Relaxed structures: In2GaAl2N5

In In2GaAl2N5, every Ga atom was replaced by B, Sc or Y. Each began in the structure of In2GaAl2N5, and the atoms and the lattice relaxed within its symmetry.

In2BAl2N5 (I-4m2), unstable to distortion according to a learned potential, relaxed in PBEsol (VASP):
{"group": "I-4m2", "cell": {"a": 3.12, "c": 23.061}, "sites": [["Al", "4e", 0, 0, 0.419], ["B", "2a", 0, 0, 0], ["In", "4e", 0, 0, 0.1889], ["N", "2c", 0, 0.5, 0.25], ["N", "4f", 0, 0.5, 0.0345], ["N", "4f", 0, 0.5, 0.6268]]}

In2ScAl2N5 (I-4m2), relaxed in PBEsol (VASP):
{"group": "I-4m2", "cell": {"a": 3.334, "c": 23.561}, "sites": [["Al", "4e", 0, 0, 0.405], ["In", "4e", 0, 0, 0.1935], ["N", "2c", 0, 0.5, 0.25], ["N", "4f", 0, 0.5, 0.0528], ["N", "4f", 0, 0.5, 0.6363], ["Sc", "2a", 0, 0, 0]]}

In2YAl2N5 (I-4m2), relaxed in PBEsol (VASP):
{"group": "I-4m2", "cell": {"a": 3.388, "c": 23.899}, "sites": [["Al", "4e", 0, 0, 0.3996], ["In", "4e", 0, 0, 0.1952], ["N", "2c", 0, 0.5, 0.25], ["N", "4f", 0, 0.5, 0.0595], ["N", "4f", 0, 0.5, 0.6399], ["Y", "2a", 0, 0, 0]]}

In2ScAl2N5 (I-4m2), held on the lattice of In2GaAl2N5, relaxed in r2SCAN (VASP):
{"group": "I-4m2", "cell": {"a": 3.274, "c": 23.36}, "sites": [["Al", "4e", 0, 0, 0.4048], ["In", "4e", 0, 0, 0.1933], ["N", "2c", 0, 0.5, 0.25], ["N", "4f", 0, 0.5, 0.0534], ["N", "4f", 0, 0.5, 0.636], ["Sc", "2a", 0, 0, 0]]}

In2ScAl2N5 (I-4m2), held on the lattice of In2GaAl2N5, relaxed in PBEsol (VASP):
{"group": "I-4m2", "cell": {"a": 3.276, "c": 23.282}, "sites": [["Al", "4e", 0, 0, 0.405], ["In", "4e", 0, 0, 0.1934], ["N", "2c", 0, 0.5, 0.25], ["N", "4f", 0, 0.5, 0.0529], ["N", "4f", 0, 0.5, 0.6361], ["Sc", "2a", 0, 0, 0]]}
